Relaxed structures: Ga3PAs2

A uniaxial stress strained Ga3PAs2 along [010]. Positive strain is tensile. Indices refer to the conventional cell of the ordered crystal (Cm). On the cubic axes of the simpler crystal in which P and As aren't told apart, [010] is of the type <110>. The atoms and the rest of the lattice relaxed, so that the only stress is the imposed one.

Ga3PAs2 (Cm), -2% uniaxial strain along [010], relaxed in PBE:
{"group": "Cm", "cell": {"a": 6.973, "b": 11.772, "c": 6.975, "beta": 109.86}, "sites": [["As", "2a", 0.2921, 0.5, 0.3736], ["As", "2a", 0.2928, 0, 0.8744], ["As", "4b", 0.293, 0.1679, 0.3735], ["Ga", "2a", 0.166, 0, 0.499], ["Ga", "2a", 0.1727, 0.5, 0.9956], ["Ga", "4b", 0.1608, 0.1715, 0.9948], ["Ga", "4b", 0.1692, 0.3335, 0.5089], ["P", "4b", 0.2928, 0.3337, 0.874]]}

Ga3PAs2 (Cm), -1% uniaxial strain along [010], relaxed in PBE:
{"group": "Cm", "cell": {"a": 6.954, "b": 11.892, "c": 6.955, "beta": 109.65}, "sites": [["As", "2a", 0.2918, 0.5, 0.374], ["As", "2a", 0.2924, 0, 0.8747], ["As", "4b", 0.2926, 0.1679, 0.3739], ["Ga", "2a", 0.1664, 0, 0.4986], ["Ga", "2a", 0.173, 0.5, 0.9952], ["Ga", "4b", 0.1611, 0.1715, 0.9945], ["Ga", "4b", 0.1695, 0.3335, 0.5085], ["P", "4b", 0.2925, 0.3338, 0.8743]]}

Ga3PAs2 (Cm), +1% uniaxial strain along [010], relaxed in PBE:
{"group": "Cm", "cell": {"a": 6.915, "b": 12.132, "c": 6.917, "beta": 109.23}, "sites": [["As", "2a", 0.0417, 0, 0.1246], ["As", "2a", 0.0421, 0.5, 0.6253], ["As", "4b", 0.0414, 0.1679, 0.6254], ["Ga", "2a", 0.1599, 0.5, 0.0054], ["Ga", "2a", 0.1661, 0, 0.502], ["Ga", "4b", 0.1631, 0.3335, 0.4923], ["Ga", "4b", 0.1716, 0.1716, 0.006], ["P", "4b", 0.0414, 0.3339, 0.1252]]}

Ga3PAs2 (Cm), +2% uniaxial strain along [010], relaxed in PBE:
{"group": "Cm", "cell": {"a": 6.896, "b": 12.253, "c": 6.897, "beta": 109.02}, "sites": [["As", "2a", 0.042, 0, 0.1242], ["As", "2a", 0.0424, 0.5, 0.625], ["As", "4b", 0.0418, 0.1679, 0.625], ["Ga", "2a", 0.1597, 0.5, 0.0057], ["Ga", "2a", 0.1657, 0, 0.5022], ["Ga", "4b", 0.1628, 0.3335, 0.4926], ["Ga", "4b", 0.1713, 0.1717, 0.0063], ["P", "4b", 0.0417, 0.3339, 0.125]]}

Ga3PAs2 (Cm), +2% uniaxial strain along [010], other dimensions held, relaxed in PBE:
{"group": "Cm", "cell": {"a": 6.935, "b": 12.253, "c": 6.936, "beta": 109.45}, "sites": [["As", "2a", 0.0419, 0, 0.1243], ["As", "2a", 0.0424, 0.5, 0.625], ["As", "4b", 0.0418, 0.1679, 0.625], ["Ga", "2a", 0.1597, 0.5, 0.0057], ["Ga", "2a", 0.1659, 0, 0.5022], ["Ga", "4b", 0.1629, 0.3335, 0.4926], ["Ga", "4b", 0.1713, 0.1716, 0.0062], ["P", "4b", 0.0416, 0.3339, 0.125]]}
